Relaxed structures: Mg2Si

Films of Mg2Si with (110) faces were cut to different thicknesses. Each has the bulk's composition, and bare surfaces. The in-plane lattice was held at the bulk's, and all atoms relaxed.

The (110) surface of Mg2Si (Fm-3m), 4.5 Å film, relaxed in r2SCAN (VASP):
6
Lattice="4.4745 0 0 0 6.3279 0 0 0 15.2485" pbc="T T F"
Mg 0 1.694 6.632
Si 2.237 3.164 6.557
Mg 0 4.634 6.632
Mg 2.237 1.47 8.616
Mg 2.237 4.858 8.616
Si 0 0 8.692

The (110) surface of Mg2Si (Fm-3m), 4.5 Å film, relaxed in PBE (VASP):
6
Lattice="4.4971 0 0 0 6.3598 0 0 0 15.2485" pbc="T T F"
Si 2.249 3.18 6.536
Mg 0 1.693 6.623
Mg 0 4.667 6.623
Mg 2.249 1.487 8.625
Mg 2.249 4.872 8.625
Si 0 0 8.713

The (110) surface of Mg2Si (Fm-3m), 6.7 Å film, relaxed in r2SCAN (VASP):
9
Lattice="4.4745 0 0 0 6.3279 0 0 0 17.4971" pbc="T T F"
Si 2.237 3.164 6.434
Mg 0 1.732 6.612
Mg 0 4.596 6.612
Si 0 0 8.749
Mg 2.237 1.648 8.749
Mg 2.237 4.68 8.749
Mg 0 1.732 10.885
Mg 0 4.596 10.885
Si 2.237 3.164 11.063

The (110) surface of Mg2Si (Fm-3m), 6.7 Å film, relaxed in PBE (VASP):
9
Lattice="4.4971 0 0 0 6.3598 0 0 0 17.4971" pbc="T T F"
Si 2.249 3.18 6.41
Mg 0 1.724 6.583
Mg 0 4.636 6.583
Si 0 0 8.749
Mg 2.249 1.658 8.749
Mg 2.249 4.702 8.749
Mg 0 1.724 10.914
Mg 0 4.636 10.914
Si 2.249 3.18 11.087

The (110) surface of Mg2Si (Fm-3m), 9.0 Å film, relaxed in r2SCAN (VASP):
12
Lattice="4.4745 0 0 0 6.3279 0 0 0 19.7456" pbc="T T F"
Si 2.237 3.164 6.525
Mg 0 1.715 6.628
Mg 0 4.612 6.628
Si 0 0 8.692
Mg 2.237 1.596 8.755
Mg 2.237 4.732 8.755
Mg 0 1.568 10.991
Mg 0 4.76 10.991
Si 2.237 3.164 11.054
Mg 2.237 1.448 13.117
Mg 2.237 4.879 13.117
Si 0 0 13.221

The (110) surface of Mg2Si (Fm-3m), 9.0 Å film, relaxed in PBE (VASP):
12
Lattice="4.4971 0 0 0 6.3598 0 0 0 19.7456" pbc="T T F"
Si 2.249 3.18 6.494
Mg 0 1.717 6.605
Mg 0 4.643 6.605
Si 0 0 8.687
Mg 2.249 1.607 8.748
Mg 2.249 4.753 8.748
Mg 0 1.573 10.997
Mg 0 4.787 10.997
Si 2.249 3.18 11.059
Mg 2.249 1.463 13.14
Mg 2.249 4.897 13.14
Si 0 0 13.252

The (110) surface of Mg2Si (Fm-3m), 11.2 Å film, relaxed in r2SCAN (VASP):
15
Lattice="4.4745 0 0 0 6.3279 0 0 0 21.9941" pbc="T T F"
Si 2.237 3.164 6.485
Mg 0 1.723 6.626
Mg 0 4.605 6.626
Si 0 0 8.722
Mg 2.237 1.616 8.743
Mg 2.237 4.712 8.743
Mg 0 1.603 10.997
Si 2.237 3.164 10.997
Mg 0 4.724 10.997
Si 0 0 13.272
Mg 2.237 1.616 13.251
Mg 2.237 4.712 13.251
Mg 0 1.723 15.368
Mg 0 4.605 15.368
Si 2.237 3.164 15.51

The (110) surface of Mg2Si (Fm-3m), 11.2 Å film, relaxed in PBE (VASP):
15
Lattice="4.4971 0 0 0 6.3598 0 0 0 21.9941" pbc="T T F"
Si 2.249 3.18 6.443
Mg 0 1.725 6.596
Mg 0 4.635 6.596
Si 0 0 8.711
Mg 2.249 1.629 8.728
Mg 2.249 4.731 8.728
Mg 0 1.612 10.997
Si 2.249 3.18 10.997
Mg 0 4.748 10.997
Si 0 0 13.283
Mg 2.249 1.629 13.266
Mg 2.249 4.731 13.266
Mg 0 1.725 15.398
Mg 0 4.635 15.398
Si 2.249 3.18 15.551
